Crystal record: Co3Pt8 (C2/m)

Co3Pt8 was derived from Co3Ni8 (C2/m) by replacing Ni by Pt.

Structure relaxed by PBEsol in the program Quantum ESPRESSO. Also run on that structure: r2SCAN (VASP). Relaxed separately: the machine-learned potential SevenNet-l3i5.

Computing times, on virtual CPUs of a shared Intel Xeon server
Method | k-points | One run
PBEsol (Quantum ESPRESSO) | 10×10×4 | 14 min on 16 CPUs
r2SCAN (VASP) | 10×10×4 | not given
SevenNet-l3i5 | n/a | 1.2 s on 1 CPU
One run is the wall time to compute the 11-atom cell from scratch, at fixed geometry with those k-points, plus any analysis of its bands, orbitals and charges, which differs between methods.

The density of states is a broadened average over interpolated bands, and can be 20% or more from the value at the Fermi level itself. The spins were started parallel, and another order may lie lower.

Formation energy (eV/atom): PBEsol gives −0.055, SevenNet-l3i5 gives −0.073
Spin moment per atom (μB): PBEsol gives 0.77, r2SCAN gives 0.80
Volume per atom (Å³): PBEsol gives 13.94, SevenNet-l3i5 gives 14.55
Bulk modulus (GPa): SevenNet-l3i5 gives 234
Density of states within 0.4 eV of E_F (states/eV per atom): PBEsol gives 1.15, r2SCAN gives 0.83

It has no band gap in PBEsol, and the states at the Fermi level are mainly Pt d and Co d.

A sample of this composition has been made, with a cell that fits Fm-3m (quoted by Okafor et al., 2024).

At 0 K, SevenNet-l3i5 finds no imaginary vibration in a supercell of 44 atoms.

The crystal is monoclinic (C2/m). Its primitive cell in extended XYZ format, in Å:
11
Lattice="4.2514 -1.907 -0.0293 4.2514 1.907 -0.0293 -2.5597 0 9.4723" pbc="T T T"
Co 0 0 0
Co 3.413 0 1.641
Co 2.53 0 7.773
Pt -0.872 0 6.099
Pt 6.815 0 3.314
Pt 0.824 0 2.438
Pt 5.119 0 6.976
Pt 0.029 0 8.673
Pt 5.914 0 0.741
Pt 1.691 0 5.197
Pt 4.252 0 4.217